Magnetic moments of BiCoO2F2 (C2/c)

The starting structure is that of SbFeO2F2 (C2/c), with Fe replaced by Co, and Sb replaced by Bi.

Method
VASP relaxed the atoms and the lattice in PBE+U, with PBE PAW potentials (O, F, Co, Bi), a 520 eV cutoff, Gaussian smearing of 0.05 eV, U = 3.32 eV on Co d and 5×5×4 k-points along the computed cell's own vectors. r2SCAN was run once at that geometry, with no U, from the same starting spins. The spins are collinear and spin–orbit coupling is left out, so no moment has an orbital part. An atom's moment is the part within a sphere round it, so the atoms' moments needn't add up to the cell's. In a test, such moments on V to Ni lay typically 0.2 to 0.4 μB from measured ordered moments. In a test, a search of spin orders like the one below ended with antiparallel spins for three in four known antiferromagnets, and with parallel ones for seven in eight ferromagnets.

Computing times, on virtual CPUs of a shared Intel Xeon server
Method | k-points | Work | Runs | Total CPU time
PBE+U (VASP) | 5×5×4 | 1 cell of 12 atoms, relaxed | 19 | 19 h
r2SCAN (VASP) | 5×5×4 | 1 cell of 12 atoms, fixed geometry | 1 | 80 min
A total includes any relaxation, mostly from another method's geometry, and further runs for band edges, spin states, other properties or references, whose cells and meshes can differ.

The PBE+U formation energy is against the pure elements, each relaxed by the same method but with no U on Co. It includes the fitted corrections of Wang et al. (2021) that the Materials Project uses: −0.687 eV for each O, −0.462 eV for each F and −1.638 eV for each Co. In a test on known compounds, such values lay typically 0.05 eV per atom from measured enthalpies, and over 0.18 in one case of ten. It doesn't show whether the crystal is stable against other compounds.

Structure
The crystal is monoclinic (C2/c). Its 12-atom cell in extended XYZ format, in Å:
12
Lattice="5.726 -2.6129 -0.2114 5.726 2.6129 -0.2114 -1.4615 0 5.4528" pbc="T T T"
O -0.218 0.491 5.258
O 9.477 0.491 2.498
O 10.208 -0.491 -0.228
O 0.513 -0.491 2.532
F 7.515 0.269 0.581
F 3.207 0.269 1.722
F 2.476 -0.269 4.449
F 6.784 -0.269 3.308
Co 2.863 1.306 -0.106
Co 2.132 -1.306 2.621
Bi 5.361 -1.485 1.152
Bi 4.63 1.485 3.878

Spin moments in μB, in the same order of atoms:
PBE+U: 0.20 −0.20 0.20 −0.20 0.00 0.00 0.00 0.00 3.10 −3.10 0.00 0.00
r2SCAN: 0.22 −0.22 0.22 −0.22 0.00 0.00 0.00 0.00 3.06 −3.06 0.00 0.00

Results
Property | Method and value
Net spin moment of the 12-atom cell | PBE+U gives 0.00 μB, r2SCAN gives 0.00 μB
Formation energy | PBE+U gives −1.943 eV/atom
Volume | PBE+U gives 13.46 Å³ per atom

In PBE+U the state given has antiparallel spins that cancel, and a gap at the computed k-points. Its spins started with sizes of 4 μB on Co. The crystal was first relaxed from a start with parallel spins, and two other patterns of signs were then tried at that geometry. The lower lay 38 meV per atom of Co below the first state, so it was relaxed in its turn and is the one given. The first had parallel spins, with a net moment of 8.00 μB for this cell. An order that wasn't tried may lie lower. The same was done from low starting moments on Co, which ended 50 meV per atom higher, with up to 1.9 μB on Co. The relaxation kept the symmetry of the atoms and their starting spins. Any distortions of under 0.02 Å were then averaged out.